Relaxed structures: HgCl

In HgCl, every Cl atom was replaced by Br or I. Each began in the structure of HgCl, and the atoms and the lattice relaxed within its symmetry.

HgCl (I4/mmm), relaxed in PBEsol+D3(BJ) (GPAW):
{"group": "I4/mmm", "cell": {"a": 4.276, "c": 11.006}, "sites": [["Cl", "4e", 0, 0, 0.3402], ["Hg", "4e", 0, 0, 0.1164]]}

HgBr (I4/mmm), relaxed in PBEsol+D3(BJ) (GPAW):
{"group": "I4/mmm", "cell": {"a": 4.444, "c": 11.226}, "sites": [["Br", "4e", 0, 0, 0.3468], ["Hg", "4e", 0, 0, 0.1152]]}

HgI (I4/mmm), relaxed in PBEsol+D3(BJ) (GPAW) (doubtful: it relaxed to a cell whose proportions differ from the given one's by over 8%):
{"group": "I4/mmm", "cell": {"a": 4.649, "c": 11.702}, "sites": [["Hg", "4e", 0, 0, 0.1121], ["I", "4e", 0, 0, 0.3511]]}

HgBr (I4/mmm), held on the lattice of HgCl, relaxed in rev-vdW-DF2 (VASP) (doubtful: two programs disagree under rev-vdW-DF2):
{"group": "I4/mmm", "cell": {"a": 4.461, "c": 11.081}, "sites": [["Br", "4e", 0, 0, 0.3518], ["Hg", "4e", 0, 0, 0.1168]]}

HgBr (I4/mmm), held on the lattice of HgCl, relaxed in PBEsol+D3(BJ) (GPAW):
{"group": "I4/mmm", "cell": {"a": 4.276, "c": 11.006}, "sites": [["Br", "4e", 0, 0, 0.3515], ["Hg", "4e", 0, 0, 0.1162]]}
